Relaxed structures: PtAgIn4

In PtAgIn4, every In atom was replaced by Ga or Ru. Each began in the structure of PtAgIn4, and the atoms and the lattice relaxed within its symmetry.

PtAgIn4 (P4/mmm), unstable to distortion according to a learned potential, relaxed in PBE (GPAW):
{"group": "P4/mmm", "cell": {"a": 4.628, "c": 6.807}, "sites": [["Ag", "1a", 0, 0, 0], ["In", "4i", 0, 0.5, 0.2619], ["Pt", "1b", 0, 0, 0.5]]}
